Relaxed structures: SrMgPdSi2

In SrMgPdSi2, one Pd atom in 5 was replaced by Co or Pt. All runs used one cell of 25 atoms, in which the atoms and the lattice relaxed.

Co substituting for Pd in SrMgPdSi2 (I-4m2), 1 in 5, spin-polarized, relaxed in r2SCAN:
{"group": "I-4", "cell": {"a": 9.54, "c": 10.807}, "sites": [["Co", "2d", 0, 0.5, 0.75], ["Mg", "2c", 0, 0.5, 0.25], ["Mg", "8g", 0.1023, 0.1963, 0.751], ["Pd", "8g", 0.1005, 0.1998, 0.2507], ["Si", "4e", 0, 0, 0.3909], ["Si", "8g", 0.0948, 0.6904, 0.8855], ["Si", "8g", 0.0989, 0.6984, 0.1082], ["Sr", "2a", 0, 0, 0], ["Sr", "8g", 0.1019, 0.7008, 0.5]]}

Co substituting for Pd in SrMgPdSi2 (I-4m2), 1 in 5, spin-polarized, relaxed in PBEsol:
{"group": "I-4", "cell": {"a": 9.435, "c": 10.71}, "sites": [["Co", "2d", 0, 0.5, 0.75], ["Mg", "2c", 0, 0.5, 0.25], ["Mg", "8g", 0.1022, 0.1971, 0.7515], ["Pd", "8g", 0.1028, 0.1995, 0.2503], ["Si", "4e", 0, 0, 0.3901], ["Si", "8g", 0.0921, 0.6841, 0.8836], ["Si", "8g", 0.098, 0.6986, 0.1071], ["Sr", "2a", 0, 0, 0], ["Sr", "8g", 0.1028, 0.7026, 0.4991]]}

Co substituting for Pd in SrMgPdSi2 (I-4m2), 1 in 5, spin-polarized, relaxed in r2SCAN+rVV10:
{"group": "I-4", "cell": {"a": 9.506, "c": 10.781}, "sites": [["Co", "2d", 0, 0.5, 0.75], ["Mg", "2c", 0, 0.5, 0.25], ["Mg", "8g", 0.1024, 0.1963, 0.751], ["Pd", "8g", 0.1006, 0.1998, 0.2506], ["Si", "4e", 0, 0, 0.3908], ["Si", "8g", 0.0948, 0.6903, 0.8854], ["Si", "8g", 0.0989, 0.6984, 0.1082], ["Sr", "2a", 0, 0, 0], ["Sr", "8g", 0.1019, 0.7009, 0.5001]]}

Pt substituting for Pd in SrMgPdSi2 (I-4m2), 1 in 5, relaxed in r2SCAN:
{"group": "I-4", "cell": {"a": 9.542, "c": 10.815}, "sites": [["Mg", "2c", 0, 0.5, 0.25], ["Mg", "8g", 0.1007, 0.1991, 0.7507], ["Pd", "8g", 0.102, 0.1991, 0.25], ["Pt", "2d", 0, 0.5, 0.75], ["Si", "4e", 0, 0, 0.3902], ["Si", "8g", 0.0978, 0.6954, 0.8884], ["Si", "8g", 0.0993, 0.6993, 0.109], ["Sr", "2a", 0, 0, 0], ["Sr", "8g", 0.1009, 0.7011, 0.4993]]}

Pt substituting for Pd in SrMgPdSi2 (I-4m2), 1 in 5, relaxed in PBEsol:
{"group": "I-4", "cell": {"a": 9.442, "c": 10.773}, "sites": [["Mg", "2c", 0, 0.5, 0.25], ["Mg", "8g", 0.1007, 0.1989, 0.7506], ["Pd", "8g", 0.1015, 0.1994, 0.2499], ["Pt", "2d", 0, 0.5, 0.75], ["Si", "4e", 0, 0, 0.3902], ["Si", "8g", 0.0982, 0.6963, 0.8885], ["Si", "8g", 0.0994, 0.6994, 0.109], ["Sr", "2a", 0, 0, 0], ["Sr", "8g", 0.1007, 0.701, 0.4995]]}

Pt substituting for Pd in SrMgPdSi2 (I-4m2), 1 in 5, relaxed in r2SCAN+rVV10:
{"group": "I-4", "cell": {"a": 9.507, "c": 10.793}, "sites": [["Mg", "2c", 0, 0.5, 0.25], ["Mg", "8g", 0.1007, 0.1991, 0.7507], ["Pd", "8g", 0.1019, 0.1991, 0.2499], ["Pt", "2d", 0, 0.5, 0.75], ["Si", "4e", 0, 0, 0.3901], ["Si", "8g", 0.0979, 0.6956, 0.8885], ["Si", "8g", 0.0994, 0.6994, 0.109], ["Sr", "2a", 0, 0, 0], ["Sr", "8g", 0.1008, 0.7011, 0.4993]]}
